Relaxed structures: Sc2InAlN4

In Sc2InAlN4, one In atom in 4 was replaced by Sn or Pb. All runs used one cell of 32 atoms, in which the atoms and the lattice relaxed.

Sn substituting for In in Sc2InAlN4 (P2/m), 1 in 4, relaxed in PBE (Quantum ESPRESSO):
{"group": "C2/m", "cell": {"a": 12.594, "b": 6.35, "c": 8.907, "beta": 90.81}, "sites": [["Al", "8j", 0.1249, 0.2513, 0.7482], ["In", "2b", 0, 0.5, 0], ["In", "4i", 0.2498, 0.5, 0.5002], ["N", "4i", 0.0057, 0.5, 0.7466], ["N", "4i", 0.0057, 0, 0.7518], ["N", "4i", 0.2417, 0.5, 0.755], ["N", "4i", 0.244, 0, 0.7545], ["N", "8j", 0.1207, 0.2489, 0.5105], ["N", "8j", 0.1263, 0.2428, 0.9906], ["Sc", "2c", 0, 0, 0.5], ["Sc", "2d", 0, 0.5, 0.5], ["Sc", "4i", 0.2478, 0.5, 0.9994], ["Sc", "8j", 0.1264, 0.2516, 0.2529], ["Sn", "2a", 0, 0, 0]]}

Pb substituting for In in Sc2InAlN4 (P2/m), 1 in 4, relaxed in PBE (Quantum ESPRESSO):
{"group": "C2/m", "cell": {"a": 12.712, "b": 6.401, "c": 8.946, "beta": 91.19}, "sites": [["Al", "8j", 0.1264, 0.2546, 0.7476], ["In", "2b", 0, 0.5, 0], ["In", "4i", 0.2492, 0, 0.5005], ["N", "4i", 0.0041, 0, 0.7396], ["N", "4i", 0.0055, 0.5, 0.7456], ["N", "4i", 0.2443, 0, 0.7532], ["N", "4i", 0.2444, 0.5, 0.7528], ["N", "8j", 0.121, 0.2512, 0.5093], ["N", "8j", 0.1325, 0.2549, 0.9895], ["Pb", "2a", 0, 0, 0], ["Sc", "2c", 0, 0, 0.5], ["Sc", "2d", 0, 0.5, 0.5], ["Sc", "4i", 0.2498, 0, 0.999], ["Sc", "8j", 0.1263, 0.2515, 0.2534]]}
